Relaxed structures: SrCaHf2O6

In SrCaHf2O6, every Hf atom was replaced by Ti, Zr, Nb or Sn. Each began in the structure of SrCaHf2O6, and the atoms and the lattice relaxed within its symmetry.

SrCaHf2O6 (P4/mmm), unstable to distortion according to a learned potential, relaxed in r2SCAN (VASP):
{"group": "P4/mmm", "cell": {"a": 4.087, "c": 8.173}, "sites": [["Ca", "1b", 0, 0, 0.5], ["Hf", "2h", 0.5, 0.5, 0.2522], ["O", "1c", 0.5, 0.5, 0], ["O", "1d", 0.5, 0.5, 0.5], ["O", "4i", 0, 0.5, 0.254], ["Sr", "1a", 0, 0, 0]]}

SrCaTi2O6 (P4/mmm), held on the lattice of SrCaHf2O6, relaxed in r2SCAN (VASP):
{"group": "P4/mmm", "cell": {"a": 4.087, "c": 8.173}, "sites": [["Ca", "1b", 0, 0, 0.5], ["O", "1c", 0.5, 0.5, 0], ["O", "1d", 0.5, 0.5, 0.5], ["O", "4i", 0, 0.5, 0.256], ["Sr", "1a", 0, 0, 0], ["Ti", "2h", 0.5, 0.5, 0.2546]]}

SrCaTi2O6 (P4/mmm), held on the lattice of SrCaHf2O6, relaxed in PBEsol (VASP):
{"group": "P4/mmm", "cell": {"a": 4.079, "c": 8.157}, "sites": [["Ca", "1b", 0, 0, 0.5], ["O", "1c", 0.5, 0.5, 0], ["O", "1d", 0.5, 0.5, 0.5], ["O", "4i", 0, 0.5, 0.2559], ["Sr", "1a", 0, 0, 0], ["Ti", "2h", 0.5, 0.5, 0.2545]]}
